Computed properties of Mg3Ir2ZnSi2 (P3m1)

The starting structure is a calculated one from the Open Quantum Materials Database.

Method
We optimised the atoms and lattice with plane-wave r2SCAN in our DFT code, keeping the symmetry. For comparison we relaxed it with PBEsol (our DFT code).

Computing times, on virtual CPUs of a shared AMD EPYC server
Method | k-points | One run
r2SCAN (our DFT code) | 10×10×4 | 63 s on 1 CPU
PBEsol (our DFT code) | 10×10×4 | 32 s on 1 CPU
MS-PBEl (VASP) | 10×10×4 | not given
r2SCAN+rVV10 (our DFT code) | 10×10×4 | 2.3 min on 1 CPU
HSE06 (our DFT code) | 8×8×3 | 51 s on 4 CPUs
HISS+SOC (our DFT code) | 8×8×3 | 2.5 min on 12 CPUs
One run is the wall time to compute the 8-atom cell from scratch, at fixed geometry with those k-points, plus any analysis of its bands, orbitals and charges, which differs between methods.

The resistivity is only the part that phonons cause in a perfect, ordered crystal, by the Boltzmann equation with harmonic phonons and no thermal expansion. In tests, half of 74 compounds measured 1.1 to 2 times r2SCAN's value, or 1.2 to 2.1 times PBEsol's, in part from their defects. A quarter measured more, carbides often several times as much, and a few about a third less than was computed. Spin-orbit coupling is left out, and can matter with Ir: in tests with Ta, W, Re, Ir and Pt, leaving it out put the resistivity 4 to 36% low. The mean over directions is the inverse of the mean conductivity, and is near a polycrystal's value.

Structure
Trigonal, P3m1 (No. 156), with a = 4.133 Å, c = 8.670 Å
Mg 1a (0, 0, 0.000), 1a (0, 0, 0.344), 1b (1/3, 2/3, 0.518)
Si 1c (2/3, 1/3, 0.179), 1c (2/3, 1/3, 0.689)
Zn 1b (1/3, 2/3, 0.849)
Ir 1a (0, 0, 0.683), 1b (1/3, 2/3, 0.175)

Properties
Formation energy (eV/atom): r2SCAN gives −0.606, PBEsol gives −0.557
Volume per atom (Å³): r2SCAN gives 16.03, PBEsol gives 15.91
Resistivity from phonons at 300 K (mean over directions), in μΩ cm: r2SCAN gives 9.6, PBEsol gives 9.6
Bulk modulus (GPa): PBEsol gives 126

It has no band gap in r2SCAN. It has none in HSE06 or HISS+SOC either. Local-orbital PBEsol in the program CP2K has no result, as it failed a test of convergence.

Stability
At 0 K, r2SCAN finds no imaginary vibration in a supercell of 256 atoms.